Relaxed structures: CaFeP2O7

One point defect at a time was put into CaFeP2O7: O vacancy (site 7 of 7); Ca-on-Fe antisite; O interstitial. The perfect cell has 44 atoms. Its lattice was held, and the atoms relaxed.

CaFeP2O7 (P-1), spin-polarized, relaxed in PBEsol:
{"group": "P-1", "cell": {"a": 6.434, "b": 6.456, "c": 6.593, "alpha": 80.46, "beta": 80.54, "gamma": 67.95}, "sites": [["Ca", "2i", 0.2781, 0.2769, 0.9203], ["Fe", "2i", 0.0799, 0.8145, 0.609], ["O", "2i", 0.0333, 0.8661, 0.2947], ["O", "2i", 0.1021, 0.6781, 0.97], ["O", "2i", 0.2231, 0.2456, 0.2944], ["O", "2i", 0.2305, 0.4563, 0.5861], ["O", "2i", 0.3466, 0.8993, 0.0103], ["O", "2i", 0.3996, 0.8167, 0.5697], ["O", "2i", 0.4003, 0.5387, 0.2177], ["P", "2i", 0.2102, 0.7587, 0.1175], ["P", "2i", 0.3624, 0.3383, 0.3964]]}

A neutral O vacancy (site 7 of 7) in CaFeP2O7 (P-1), 44-atom cell, spin-polarized, relaxed in PBEsol:
43
Lattice="0.2638 3.9059 -6.0471 5.6137 -6.2586 0.4834 -7.5499 -6.4614 -0.2486" pbc="T T T"
O -0.034 1.964 -5.414
O -1.037 -4.406 -5.285
O -2.608 -2.381 -5.243
O -4.683 -4.674 -5.008
Fe -4.657 -2.678 -5.049
O 4.022 -2.25 -4.886
Fe 1.931 -2.506 -4.691
O 1.895 -4.483 -4.625
P -1.524 -3.203 -4.512
O 1.609 -0.439 -4.377
Ca -0.788 0.017 -4.32
Ca -1.773 -6.335 -4.213
P 5.101 -3.083 -4.17
P -5.06 -5.79 -4.058
O -0.416 -2.293 -3.98
O -1.3 -8.633 -3.918
P 1.482 -5.727 -3.801
O -3.854 -6.317 -3.273
O -2.235 -3.898 -3.238
O 2.707 -6.154 -2.908
O -6.032 -5.044 -2.942
O 4.433 -3.75 -2.859
O -4.414 -2.613 -2.949
O 0.49 -4.882 -2.558
O 2.201 -2.533 -2.514
P -3.228 -3.162 -2.133
O -0.297 -0.138 -1.891
O -1.315 -6.491 -1.823
P 3.407 -3.064 -1.742
P -6.711 -5.704 -1.634
Ca 0.054 -2.477 -1.591
Ca -0.901 -8.771 -1.452
O -2.351 -2.055 -1.55
O -3.273 -8.4 -1.409
P -0.18 -5.572 -1.3
O -3.623 -4.298 -1.213
Fe -3.566 -6.348 -1.144
O -5.633 -6.543 -0.911
Fe 2.957 -6.233 -0.8
O 3.096 -4.204 -0.803
O 0.876 -6.44 -0.57
O -0.694 -4.408 -0.477
O -1.522 -10.748 -0.358

A neutral Ca-on-Fe antisite in CaFeP2O7 (P-1), 44-atom cell, spin-polarized, relaxed in PBEsol:
44
Lattice="0.2638 3.9059 -6.0471 5.6137 -6.2586 0.4834 -7.5499 -6.4614 -0.2486" pbc="T T T"
O -0.152 1.95 -5.36
O -1.022 -4.446 -5.324
O -2.554 -2.38 -5.241
O -4.741 -4.585 -5.021
Fe -4.649 -2.548 -5.041
O 1.774 -4.415 -4.667
O 3.957 -2.239 -4.738
P -1.512 -3.265 -4.529
Fe 1.758 -2.442 -4.439
O 1.601 -0.385 -4.402
Ca -0.744 -0.08 -4.428
O 0.614 -6.728 -4.333
Ca -1.777 -6.419 -4.264
P -5.062 -5.723 -4.085
P 5.032 -3.098 -4.074
O -1.332 -8.697 -3.854
O -0.399 -2.376 -3.943
P 1.502 -5.613 -3.781
O -3.869 -6.27 -3.309
O -2.244 -4.001 -3.297
O 2.767 -6.161 -3.137
O -6.032 -5.004 -2.95
O -4.354 -2.633 -2.91
O 4.371 -3.757 -2.755
O 0.608 -4.943 -2.557
O 2.192 -2.427 -2.445
P -3.171 -3.251 -2.153
O -0.243 -0.193 -1.993
O -1.269 -6.514 -1.885
P -6.716 -5.712 -1.681
P 3.402 -2.963 -1.671
O -2.227 -2.211 -1.581
Ca -0.861 -8.802 -1.471
Ca 0.107 -2.478 -1.499
O -3.232 -8.311 -1.41
P -0.151 -5.64 -1.303
O -3.59 -4.347 -1.201
Fe -3.585 -6.333 -1.128
O -5.655 -6.529 -0.925
Ca 3.111 -6.236 -0.89
O 3.005 -4.025 -0.695
O -0.662 -4.427 -0.557
O 0.861 -6.463 -0.511
O -1.65 -10.792 -0.433

A neutral O interstitial in CaFeP2O7 (P-1), 44-atom cell, spin-polarized, relaxed in PBEsol:
45
Lattice="0.2638 3.9059 -6.0471 5.6137 -6.2586 0.4834 -7.5499 -6.4614 -0.2486" pbc="T T T"
O -2.327 0.192 -5.502
O -2.728 -2.473 -5.354
O 0.013 2.045 -5.42
O -1.05 -4.369 -5.345
O -4.728 -4.583 -4.972
Fe -4.736 -2.55 -4.982
O 3.868 -2.353 -4.937
P -1.574 -3.172 -4.603
Fe 1.774 -2.512 -4.568
O 1.627 -4.361 -4.531
O 0.909 -6.817 -4.39
O 1.755 -0.476 -4.393
P 2.091 -5.797 -4.156
P 5.034 -3.045 -4.202
Ca -0.598 0.101 -4.216
P -4.964 -5.782 -4.076
Ca -1.327 -6.205 -4.046
O -0.486 -2.246 -4.047
O -1.418 -8.552 -3.92
O -3.702 -6.294 -3.372
O -2.301 -3.826 -3.324
O -6.015 -5.129 -2.962
O -4.516 -2.545 -2.96
O 4.385 -3.717 -2.87
O 2.686 -5.985 -2.725
O 0.151 -4.915 -2.597
O 2.114 -2.566 -2.447
P -3.303 -3.145 -2.231
O -0.241 -0.205 -1.817
P 3.369 -3.063 -1.735
O -1.37 -6.519 -1.562
P -6.655 -5.746 -1.608
Ca -0.08 -2.597 -1.583
O -2.446 -2.048 -1.597
Ca -0.995 -8.819 -1.459
O -3.755 -4.376 -1.476
O -3.334 -8.367 -1.428
Fe -3.456 -6.314 -1.295
P -0.161 -5.544 -1.254
O -5.514 -6.53 -0.913
Fe 2.925 -6.205 -0.858
O 3.152 -4.198 -0.756
O 0.964 -6.431 -0.579
O -1.488 -10.787 -0.354
O -0.435 -4.42 -0.291
